Relaxed structures: Ca2InGaN2

In Ca2InGaN2, every In atom was replaced by Al or Tl. Each began in the structure of Ca2InGaN2, and the atoms and the lattice relaxed within its symmetry.

Ca2InGaN2 (P4mm), relaxed in SG4 (VASP):
{"group": "P4mm", "cell": {"a": 3.582, "c": 7.805}, "sites": [["Ca", "1a", 0, 0, 0.999], ["Ca", "1b", 0.5, 0.5, 0.2824], ["Ga", "1b", 0.5, 0.5, 0.7409], ["In", "1a", 0, 0, 0.5657], ["N", "1a", 0, 0, 0.2998], ["N", "1b", 0.5, 0.5, 0.9763]]}

Ca2InGaN2 (P4mm), relaxed in LDA (GPAW):
{"group": "P4mm", "cell": {"a": 3.538, "c": 7.738}, "sites": [["Ca", "1a", 0, 0, 0], ["Ca", "1b", 0.5, 0.5, 0.2816], ["Ga", "1b", 0.5, 0.5, 0.7366], ["In", "1a", 0, 0, 0.5661], ["N", "1a", 0, 0, 0.3015], ["N", "1b", 0.5, 0.5, 0.9783]]}

Ca2InGaN2 (P4mm), relaxed in SCAN (GPAW):
{"group": "P4mm", "cell": {"a": 3.602, "c": 7.843}, "sites": [["Ca", "1a", 0, 0, 0.999], ["Ca", "1b", 0.5, 0.5, 0.282], ["Ga", "1b", 0.5, 0.5, 0.7375], ["In", "1a", 0, 0, 0.5662], ["N", "1a", 0, 0, 0.3025], ["N", "1b", 0.5, 0.5, 0.977]]}

Ca2AlGaN2 (P4mm), relaxed in PBEsol (VASP):
{"group": "P4mm", "cell": {"a": 3.522, "c": 7.536}, "sites": [["Al", "1a", 0, 0, 0.5574], ["Ca", "1a", 0, 0, 0.996], ["Ca", "1b", 0.5, 0.5, 0.2904], ["Ga", "1b", 0.5, 0.5, 0.7278], ["N", "1a", 0, 0, 0.3186], ["N", "1b", 0.5, 0.5, 0.9739]]}

Ca2AlGaN2 (P4mm), relaxed in LDA (GPAW):
{"group": "P4mm", "cell": {"a": 3.482, "c": 7.505}, "sites": [["Al", "1a", 0, 0, 0.557], ["Ca", "1a", 0, 0, 0.9968], ["Ca", "1b", 0.5, 0.5, 0.2892], ["Ga", "1b", 0.5, 0.5, 0.7255], ["N", "1a", 0, 0, 0.319], ["N", "1b", 0.5, 0.5, 0.9766]]}

Ca2AlGaN2 (P4mm), relaxed in SCAN (GPAW):
{"group": "P4mm", "cell": {"a": 3.541, "c": 7.6}, "sites": [["Al", "1a", 0, 0, 0.5562], ["Ca", "1a", 0, 0, 0.9954], ["Ca", "1b", 0.5, 0.5, 0.2902], ["Ga", "1b", 0.5, 0.5, 0.726], ["N", "1a", 0, 0, 0.3209], ["N", "1b", 0.5, 0.5, 0.9754]]}

Ca2TlGaN2 (P4mm), relaxed in PBEsol (VASP):
{"group": "P4mm", "cell": {"a": 3.611, "c": 7.863}, "sites": [["Ca", "1a", 0, 0, 0.0002], ["Ca", "1b", 0.5, 0.5, 0.2806], ["Ga", "1b", 0.5, 0.5, 0.7437], ["N", "1a", 0, 0, 0.2941], ["N", "1b", 0.5, 0.5, 0.9764], ["Tl", "1a", 0, 0, 0.569]]}

Ca2TlGaN2 (P4mm), relaxed in SG4 (VASP):
{"group": "P4mm", "cell": {"a": 3.607, "c": 7.864}, "sites": [["Ca", "1a", 0, 0, 0.9996], ["Ca", "1b", 0.5, 0.5, 0.2812], ["Ga", "1b", 0.5, 0.5, 0.7441], ["N", "1a", 0, 0, 0.2941], ["N", "1b", 0.5, 0.5, 0.9766], ["Tl", "1a", 0, 0, 0.5685]]}

Ca2TlGaN2 (P4mm), relaxed in LDA (GPAW):
{"group": "P4mm", "cell": {"a": 3.559, "c": 7.79}, "sites": [["Ca", "1a", 0, 0, 0.0005], ["Ca", "1b", 0.5, 0.5, 0.2807], ["Ga", "1b", 0.5, 0.5, 0.7394], ["N", "1a", 0, 0, 0.296], ["N", "1b", 0.5, 0.5, 0.9786], ["Tl", "1a", 0, 0, 0.569]]}

Ca2TlGaN2 (P4mm), relaxed in SCAN (GPAW):
{"group": "P4mm", "cell": {"a": 3.626, "c": 7.883}, "sites": [["Ca", "1a", 0, 0, 0.9993], ["Ca", "1b", 0.5, 0.5, 0.2818], ["Ga", "1b", 0.5, 0.5, 0.7395], ["N", "1a", 0, 0, 0.2971], ["N", "1b", 0.5, 0.5, 0.9767], ["Tl", "1a", 0, 0, 0.5696]]}

Ca2AlGaN2 (P4mm), held on the lattice of Ca2InGaN2, relaxed in r2SCAN (VASP):
{"group": "P4mm", "cell": {"a": 3.619, "c": 7.845}, "sites": [["Al", "1a", 0, 0, 0.5537], ["Ca", "1a", 0, 0, 0.9959], ["Ca", "1b", 0.5, 0.5, 0.289], ["Ga", "1b", 0.5, 0.5, 0.7312], ["N", "1a", 0, 0, 0.323], ["N", "1b", 0.5, 0.5, 0.9713]]}

Ca2AlGaN2 (P4mm), held on the lattice of Ca2InGaN2, relaxed in PBEsol (VASP):
{"group": "P4mm", "cell": {"a": 3.586, "c": 7.797}, "sites": [["Al", "1a", 0, 0, 0.554], ["Ca", "1a", 0, 0, 0.9965], ["Ca", "1b", 0.5, 0.5, 0.2885], ["Ga", "1b", 0.5, 0.5, 0.7317], ["N", "1a", 0, 0, 0.3207], ["N", "1b", 0.5, 0.5, 0.9727]]}

Ca2AlGaN2 (P4mm), held on the lattice of Ca2InGaN2, relaxed in LDA (GPAW):
{"group": "P4mm", "cell": {"a": 3.537, "c": 7.737}, "sites": [["Al", "1a", 0, 0, 0.554], ["Ca", "1a", 0, 0, 0.9976], ["Ca", "1b", 0.5, 0.5, 0.287], ["Ga", "1b", 0.5, 0.5, 0.7292], ["N", "1a", 0, 0, 0.3208], ["N", "1b", 0.5, 0.5, 0.9756]]}

Ca2AlGaN2 (P4mm), held on the lattice of Ca2InGaN2, relaxed in SCAN (GPAW):
{"group": "P4mm", "cell": {"a": 3.602, "c": 7.843}, "sites": [["Al", "1a", 0, 0, 0.553], ["Ca", "1a", 0, 0, 0.9955], ["Ca", "1b", 0.5, 0.5, 0.2886], ["Ga", "1b", 0.5, 0.5, 0.7299], ["N", "1a", 0, 0, 0.3227], ["N", "1b", 0.5, 0.5, 0.9744]]}
